Relaxed structures: TiN

The outermost plane of Ti on both faces of a (11-20) film of TiN was replaced by Cr or Mo. The film has 10 atoms in its cell. They relaxed, at the in-plane lattice that an earlier step gave it.

A (11-20) film of TiN, about 7 Å thick, spin-polarized, relaxed in PBEsol (VASP):
10
Lattice="4.9722 0 0 0 2.6747 0 0 0 18.7441" pbc="T T F"
Ti 2.643 1.337 6.63
N 4.015 0 6.697
N 1.641 0 7.881
Ti 4.942 1.337 7.911
N 4.157 0 9.372
Ti 2.508 1.337 9.372
Ti 4.942 1.337 10.833
N 1.641 0 10.863
N 4.015 0 12.047
Ti 2.643 1.337 12.114

A (11-20) film of TiN, about 7 Å thick, with Cr for the outermost Ti, spin-polarized, relaxed in PBEsol (VASP):
10
Lattice="4.9722 0 0 0 2.6747 0 0 0 18.483" pbc="T T F"
N 3.927 0 6.577
Cr 2.647 1.337 6.663
N 1.656 0 7.797
Ti 0.001 1.337 7.757
N 4.198 0 9.241
Ti 2.544 1.337 9.241
N 1.656 0 10.686
Ti 0.001 1.337 10.726
Cr 2.647 1.337 11.82
N 3.927 0 11.906

A (11-20) film of TiN, about 7 Å thick, with Mo for the outermost Ti, relaxed in PBEsol (VASP):
10
Lattice="4.9722 0 0 0 2.6747 0 0 0 18.483" pbc="T T F"
N 4.027 0 6.543
Mo 2.595 1.337 6.5
N 1.645 0 7.793
Ti 4.963 1.337 7.817
N 4.17 0 9.241
Ti 2.52 1.337 9.241
N 1.645 0 10.69
Ti 4.963 1.337 10.666
N 4.027 0 11.94
Mo 2.595 1.337 11.983
